Relaxed structures: SnGeSe4

In SnGeSe4, every Ge atom was replaced by Si, Ti or Zr. Each began in the structure of SnGeSe4, and the atoms and the lattice relaxed within its symmetry.

SnSiSe4 (I-4), relaxed in PBE (Quantum ESPRESSO):
{"group": "I-4", "cell": {"a": 6.15, "c": 9.787}, "sites": [["Se", "8g", 0.221, 0.2641, 0.6326], ["Si", "2d", 0, 0.5, 0.75], ["Sn", "2a", 0, 0, 0]]}

SnTiSe4 (I-4), relaxed in r2SCAN (VASP):
{"group": "I-4", "cell": {"a": 5.86, "c": 10.62}, "sites": [["Se", "8g", 0.2399, 0.2455, 0.6321], ["Sn", "2a", 0, 0, 0], ["Ti", "2d", 0, 0.5, 0.75]]}

SnZrSe4 (I-4), relaxed in PBE (Quantum ESPRESSO):
{"group": "I-4", "cell": {"a": 6.202, "c": 10.806}, "sites": [["Se", "8g", 0.2445, 0.2478, 0.1301], ["Sn", "2a", 0, 0, 0], ["Zr", "2d", 0, 0.5, 0.75]]}

SnZrSe4 (I-4), held on the lattice of SnGeSe4, relaxed in PBE (Quantum ESPRESSO):
{"group": "I-4", "cell": {"a": 6.174, "c": 10.028}, "sites": [["Se", "8g", 0.2389, 0.7431, 0.3685], ["Sn", "2a", 0, 0, 0], ["Zr", "2d", 0, 0.5, 0.75]]}
